Relaxed structures: W2Se3Te

A uniaxial stress strained a sheet of W2Se3Te in its plane, at right angles to a shortest lattice vector. Positive strain is tensile. The atoms and the rest of the lattice relaxed, so that the only stress is the imposed one.

A sheet of W2Se3Te, -3% uniaxial strain in its plane, at right angles to a shortest lattice vector, relaxed in PBEsol (GPAW):
6
Lattice="0 3.3427 0 -5.5729 0 0 0 0 16.5811" pbc="T T F"
Te -4.533 1.672 6.494
Se -1.745 0 6.731
W -3.604 0 8.403
W -0.847 1.672 8.399
Se -1.739 0 10.082
Se -4.535 1.672 10.051

A sheet of W2Se3Te, -1.5% uniaxial strain in its plane, at right angles to a shortest lattice vector, relaxed in PBEsol (GPAW):
6
Lattice="0 3.3325 0 -5.6591 0 0 0 0 16.5811" pbc="T T F"
Te -4.606 1.667 6.504
Se -1.775 0 6.736
W -3.651 0 8.403
W -0.858 1.667 8.399
Se -4.609 1.667 10.042
Se -1.768 0 10.076

A sheet of W2Se3Te, +1.5% uniaxial strain in its plane, at right angles to a shortest lattice vector, relaxed in PBEsol (GPAW):
6
Lattice="0 3.3161 0 -5.8314 0 0 0 0 16.5811" pbc="T T F"
Te -4.751 1.658 6.526
Se -1.834 0 6.747
W -3.745 0 8.403
W -0.881 1.658 8.398
Se -4.756 1.658 10.021
Se -1.826 0 10.064

A sheet of W2Se3Te, +3% uniaxial strain in its plane, at right angles to a shortest lattice vector, relaxed in PBEsol (GPAW):
6
Lattice="0 3.3092 0 -5.9176 0 0 0 0 16.5811" pbc="T T F"
Te -4.824 1.655 6.538
Se -1.863 0 6.753
W -3.793 0 8.404
W -0.893 1.655 8.398
Se -4.828 1.655 10.011
Se -1.855 0 10.058

A sheet of W2Se3Te, +3% uniaxial strain in its plane, at right angles to a shortest lattice vector, other dimensions held, relaxed in PBEsol (GPAW):
6
Lattice="0 3.3236 0 -5.9176 0 0 0 0 16.5811" pbc="T T F"
Te -4.823 1.662 6.54
Se -1.862 0 6.756
W -3.794 0 8.403
W -0.894 1.662 8.398
Se -4.828 1.662 10.008
Se -1.855 0 10.055
